Relaxed structures: TaSi2

In TaSi2, every Si atom was replaced by Ge or As. Each began in the structure of TaSi2, and the atoms and the lattice relaxed within its symmetry.

TaSi2 (P6422), relaxed in OFR2 (VASP):
{"group": "P6_422", "cell": {"a": 4.771, "c": 6.55}, "sites": [["Si", "6i", 0.1587, 0.3173, 0], ["Ta", "3c", 0, 0.5, "1/3"]]}

TaGe2 (P6422), relaxed in PBEsol (our DFT code):
{"group": "P6_422", "cell": {"a": 4.942, "c": 6.73}, "sites": [["Ge", "6i", 0.164, 0.3281, 0], ["Ta", "3c", 0, 0.5, "1/3"]]}

TaGe2 (P6422), relaxed in OFR2 (VASP):
{"group": "P6_422", "cell": {"a": 4.95, "c": 6.723}, "sites": [["Ge", "6i", 0.1636, 0.3271, 0], ["Ta", "3c", 0, 0.5, "1/3"]]}

TaGe2 (P6422), relaxed in optB88-vdW (CP2K):
{"group": "P6_422", "cell": {"a": 5.062, "c": 6.832}, "sites": [["Ge", "6i", 0.1655, 0.331, 0], ["Ta", "3c", 0, 0.5, "1/3"]]}

TaAs2 (P6422), relaxed in LDA (GPAW):
{"group": "P6_422", "cell": {"a": 4.807, "c": 7.237}, "sites": [["As", "6i", 0.1653, 0.3307, 0], ["Ta", "3c", 0, 0.5, "1/3"]]}

TaAs2 (P6422), relaxed in r2SCAN (VASP):
{"group": "P6_422", "cell": {"a": 4.869, "c": 7.34}, "sites": [["As", "6i", 0.1649, 0.3297, 0], ["Ta", "3c", 0, 0.5, "1/3"]]}

TaAs2 (P6422), relaxed in OFR2 (VASP):
{"group": "P6_422", "cell": {"a": 4.852, "c": 7.314}, "sites": [["As", "6i", 0.1652, 0.3304, 0], ["Ta", "3c", 0, 0.5, "1/3"]]}

TaAs2 (P6422), relaxed in HSE06 (our DFT code):
{"group": "P6_422", "cell": {"a": 4.844, "c": 7.308}, "sites": [["As", "6i", 0.1644, 0.3289, 0], ["Ta", "3c", 0, 0.5, "1/3"]]}

TaAs2 (P6422), relaxed in optB88-vdW (CP2K):
{"group": "P6_422", "cell": {"a": 4.945, "c": 7.398}, "sites": [["As", "6i", 0.1655, 0.3309, 0], ["Ta", "3c", 0, 0.5, "1/3"]]}

TaGe2 (P6422), held on the lattice of TaSi2, relaxed in PBEsol (our DFT code):
{"group": "P6_422", "cell": {"a": 4.762, "c": 6.552}, "sites": [["Ge", "6i", 0.1633, 0.3265, 0], ["Ta", "3c", 0, 0.5, "1/3"]]}

TaGe2 (P6422), held on the lattice of TaSi2, relaxed in LDA (GPAW):
{"group": "P6_422", "cell": {"a": 4.738, "c": 6.519}, "sites": [["Ge", "6i", 0.1634, 0.3268, 0], ["Ta", "3c", 0, 0.5, "1/3"]]}

TaGe2 (P6422), held on the lattice of TaSi2, relaxed in r2SCAN (VASP):
{"group": "P6_422", "cell": {"a": 4.782, "c": 6.556}, "sites": [["Ge", "6i", 0.1628, 0.3256, 0], ["Ta", "3c", 0, 0.5, "1/3"]]}

TaGe2 (P6422), held on the lattice of TaSi2, relaxed in OFR2 (VASP):
{"group": "P6_422", "cell": {"a": 4.771, "c": 6.55}, "sites": [["Ge", "6i", 0.1632, 0.3265, 0], ["Ta", "3c", 0, 0.5, "1/3"]]}

TaGe2 (P6422), held on the lattice of TaSi2, relaxed in HSE06 (our DFT code):
{"group": "P6_422", "cell": {"a": 4.78, "c": 6.545}, "sites": [["Ge", "6i", 0.1627, 0.3253, 0], ["Ta", "3c", 0, 0.5, "1/3"]]}

TaGe2 (P6422), held on the lattice of TaSi2, relaxed in optB88-vdW (CP2K):
{"group": "P6_422", "cell": {"a": 4.828, "c": 6.6}, "sites": [["Ge", "6i", 0.1639, 0.3279, 0], ["Ta", "3c", 0, 0.5, "1/3"]]}
